Relaxed structures: TiMnCo4

In TiMnCo4, every Mn atom was replaced by V, Fe or Re. Each began in the structure of TiMnCo4, and the atoms and the lattice relaxed within its symmetry.

TiMnCo4 (F-43m), spin-polarized, relaxed in r2SCAN (VASP) (doubtful):
{"group": "F-43m", "cell": {"a": 6.647}, "sites": [["Co", "16e", 0.1248, 0.1248, 0.6248], ["Mn", "4c", 0.25, 0.25, 0.25], ["Ti", "4a", 0, 0, 0]]}

TiVCo4 (F-43m), spin-polarized, unstable to distortion according to a learned potential, relaxed in PBEsol (VASP):
{"group": "F-43m", "cell": {"a": 6.485}, "sites": [["Co", "16e", 0.1251, 0.1251, 0.3749], ["Ti", "4a", 0, 0, 0], ["V", "4d", 0.25, 0.25, 0.75]]}

TiFeCo4 (F-43m), spin-polarized, relaxed in PBEsol (VASP):
{"group": "F-43m", "cell": {"a": 6.501}, "sites": [["Co", "16e", 0.1247, 0.1247, 0.3753], ["Fe", "4d", 0.25, 0.25, 0.75], ["Ti", "4a", 0, 0, 0]]}

TiReCo4 (F-43m), spin-polarized, unstable to distortion according to a learned potential, relaxed in PBEsol (VASP):
{"group": "F-43m", "cell": {"a": 6.504}, "sites": [["Co", "16e", 0.1249, 0.1249, 0.6249], ["Re", "4c", 0.25, 0.25, 0.25], ["Ti", "4a", 0, 0, 0]]}

TiReCo4 (F-43m), held on the lattice of TiMnCo4, spin-polarized, relaxed in r2SCAN (VASP):
{"group": "F-43m", "cell": {"a": 6.647}, "sites": [["Co", "16e", 0.1254, 0.1254, 0.3746], ["Re", "4d", 0.25, 0.25, 0.75], ["Ti", "4a", 0, 0, 0]]}

TiReCo4 (F-43m), held on the lattice of TiMnCo4, spin-polarized, relaxed in PBEsol (VASP):
{"group": "F-43m", "cell": {"a": 6.532}, "sites": [["Co", "16e", 0.1248, 0.1248, 0.3752], ["Re", "4d", 0.25, 0.25, 0.75], ["Ti", "4a", 0, 0, 0]]}
